Relaxed structures: YLuSi2O7

In YLuSi2O7, every Lu atom was replaced by Al, Sc or La. Each began in the structure of YLuSi2O7, and the atoms and the lattice relaxed within its symmetry.

YAlSi2O7 (C2), relaxed in PBEsol (VASP):
{"group": "C2", "cell": {"a": 6.51, "b": 8.23, "c": 4.564, "beta": 100.15}, "sites": [["Al", "2a", 0, 0.6789, 0], ["O", "2b", 0, 0.0752, 0.5], ["O", "4c", 0.1166, 0.4942, 0.2676], ["O", "4c", 0.1881, 0.8339, 0.2272], ["O", "4c", 0.2195, 0.6514, 0.7929], ["Si", "4c", 0.2229, 0.0024, 0.4174], ["Y", "2a", 0, 0.2823, 0]]}
